Trigonal CuZn6O7 from first principles

This crystal was derived from MgZn6O7 (R3m; itself made from ZnO by substitution) by replacing Mg by Cu.

The geometry is from PBEsol (Quantum ESPRESSO, 45 Ry cutoff) under symmetry constraints. Values from the machine-learned potential MACE-MPA-0 follow a separate relaxation.

Computing times, on virtual CPUs of a shared server
Method | k-points | One run
PBEsol (Quantum ESPRESSO) | 11×11×11 | 16 min on 16 CPUs
MACE-MPA-0 | n/a | under 1 s on 1 CPU
One run is the wall time to compute the 14-atom cell from scratch, at fixed geometry with those k-points, plus any analysis of its bands, orbitals and charges, which differs between methods.

The density of states is a broadened average over interpolated bands, and can be 20% or more from the value at the Fermi level itself. The orbitals' densities at the program's own Fermi level add up to more than the PBEsol density of states. Two such values in three are over 10% too low, and some by half.

The crystal is trigonal (R3m). Its primitive cell in fractional coordinates:
a, b, c = 3.211, 3.211, 18.407 Å; α, β, γ = 95°, 95°, 60°
O 0.3213 0.3213 0.9639
O 0.6068 0.6068 0.8206
O 0.8928 0.8928 0.6783
O 0.1794 0.1794 0.5381
O 0.4648 0.4648 0.3944
O 0.7503 0.7503 0.2509
O 0.0358 0.0358 0.1074
Cu 0.8563 0.8563 0.569
Zn 0.9998 0.9998 0.9994
Zn 0.2853 0.2853 0.8559
Zn 0.5707 0.5707 0.7122
Zn 0.1434 0.1434 0.4303
Zn 0.4289 0.4289 0.2866
Zn 0.7143 0.7143 0.143

At 0 K, MACE-MPA-0 finds no imaginary vibration in a supercell of 56 atoms.

Formation energy (eV/atom): PBEsol gives −1.304, MACE-MPA-0 gives −1.413
Volume per atom (Å³): PBEsol gives 11.68, MACE-MPA-0 gives 12.35
Bulk modulus (GPa): MACE-MPA-0 gives 127
Density of states within 0.4 eV of E_F (states/eV per atom): PBEsol gives 0.21

It has no band gap in PBEsol, and the states at the Fermi level are mainly Cu d and O p.